Computed properties of Sc3Al2Ga2N7 (R3m)

This crystal was modelled from Sc3In2Ga2N7 (R3m; itself made from ScN by substitution) by replacing In by Al.

How was it computed?
HSE06: hybrid DFT (VASP), gave the structure
r2SCAN: meta-GGA DFT (VASP), relaxed for itself
MACE-MPA-0: machine-learned potential, relaxed for itself

Computing times, on virtual CPUs of a shared Intel Xeon server
Method | k-points | One run
HSE06 (VASP) | 4×4×4 | 41 min on 16 CPUs
r2SCAN (VASP) | 9×9×9 | 4.8 min on 4 CPUs
G0W0@r2SCAN (VASP) | 4×4×4 | 19 min on 16 CPUs
MACE-MPA-0 | n/a | under 1 s on 1 CPU
One run is the wall time to compute the 14-atom cell from scratch, at fixed geometry with those k-points, plus any analysis of its bands, orbitals and charges, which differs between methods. Semilocal runs correct the energies, forces and stresses of HSE06 (VASP) for a coarse k-mesh, and a single run's time leaves them out.

The HSE06 k-mesh is coarse, which can put its gap about 0.1 eV off.

What does the calculation predict?
Band gap (eV): HSE06 gives 2.33, r2SCAN gives 1.56
Formation energy (eV/atom): HSE06 gives −1.270, r2SCAN gives −1.366, MACE-MPA-0 gives −1.168
Volume per atom (Å³): HSE06 gives 9.89, r2SCAN gives 9.96, MACE-MPA-0 gives 10.12
Bulk modulus (GPa): MACE-MPA-0 gives 220

In HSE06 the gap is indirect; the conduction edge is mainly Sc d.

What is known of its stability?
At 0 K, MACE-MPA-0 finds no imaginary vibration in a supercell of 56 atoms.

Where are the atoms?
{"space_group": "R3m (No. 160, hexagonal axes)", "abc_angstrom": [3.05, 3.05, 51.577], "angles": [90, 90, 120], "sites": [["N", "3a", 0, 0, 0.6435], ["N", "3a", 0, 0, 0.9263], ["N", "3a", 0, 0, 0.2128], ["N", "3a", 0, 0, 0.5023], ["N", "3a", 0, 0, 0.7844], ["N", "3a", 0, 0, 0.0739], ["N", "3a", 0, 0, 0.3564], ["Sc", "3a", 0, 0, 0.285], ["Sc", "3a", 0, 0, 0.1434], ["Sc", "3a", 0, 0, 0.715], ["Ga", "3a", 0, 0, 0], ["Ga", "3a", 0, 0, 0.57], ["Al", "3a", 0, 0, 0.8575], ["Al", "3a", 0, 0, 0.4292]]}